Relaxed structures: Sr2Ca2SiGe

Films of Sr2Ca2SiGe with (100) faces were cut to different thicknesses. Each has the bulk's composition, and bare surfaces. Indices refer to the conventional cell of the ordered crystal (Pmn21). The in-plane lattice was held at the bulk's, and all atoms relaxed.

The (100) surface of Sr2Ca2SiGe (Pmn21), 4.9 Å film, relaxed in PBEsol (GPAW):
12
Lattice="8.0073 0 0 0 9.0452 0 0 0 15.4503" pbc="T T F"
Sr 1.358 5.58 6.233
Sr 5.372 7.973 6.216
Ca 1.326 1.182 6.542
Ca 5.368 3.353 6.549
Ge 4.045 5.661 7.685
Si 0.034 7.908 7.653
Ge 3.963 1.139 7.765
Si 7.973 3.386 7.797
Ca 6.682 5.705 8.909
Ca 2.639 7.875 8.901
Sr 6.649 1.058 9.217
Sr 2.635 3.451 9.234

The (100) surface of Sr2Ca2SiGe (Pmn21), 7.4 Å film, relaxed in PBEsol (GPAW):
18
Lattice="8.0073 0 0 0 9.0452 0 0 0 17.9005" pbc="T T F"
Ca 1.035 1.215 5.992
Ca 5.062 3.302 5.989
Ge 3.843 0.779 6.548
Si 7.849 3.731 6.588
Sr 1.747 6.156 6.762
Sr 5.763 7.414 6.767
Sr 6.271 1.567 8.95
Sr 2.232 2.974 8.95
Ca 6.964 5.065 8.95
Ge 4.022 5.562 8.95
Si 0.023 8.005 8.95
Ca 2.953 8.518 8.95
Sr 1.747 6.156 11.138
Sr 5.763 7.414 11.134
Si 7.849 3.731 11.313
Ge 3.843 0.779 11.352
Ca 1.035 1.215 11.909
Ca 5.062 3.302 11.911

The (100) surface of Sr2Ca2SiGe (Pmn21), 9.8 Å film, relaxed in PBEsol (GPAW):
24
Lattice="8.0073 0 0 0 9.0452 0 0 0 20.3508" pbc="T T F"
Ca 1.057 1.06 6.235
Ca 5.079 3.462 6.221
Ge 3.942 0.828 6.716
Sr 1.823 6.138 6.692
Sr 5.841 7.423 6.697
Si 7.941 3.688 6.753
Ge 4.191 5.42 8.724
Si 0.19 8.145 8.722
Sr 6.249 1.607 8.885
Sr 2.23 2.929 8.894
Ca 7.2 5.216 9.05
Ca 3.187 8.354 9.037
Ca 0.807 0.693 11.301
Ca 4.821 3.831 11.314
Sr 1.759 6.129 11.465
Sr 5.778 7.452 11.457
Ge 3.817 0.898 11.627
Si 7.817 3.623 11.628
Ge 4.065 5.351 13.635
Si 0.067 8.21 13.598
Sr 6.184 1.616 13.659
Sr 2.167 2.9 13.654
Ca 6.95 5.583 14.116
Ca 2.928 7.985 14.13
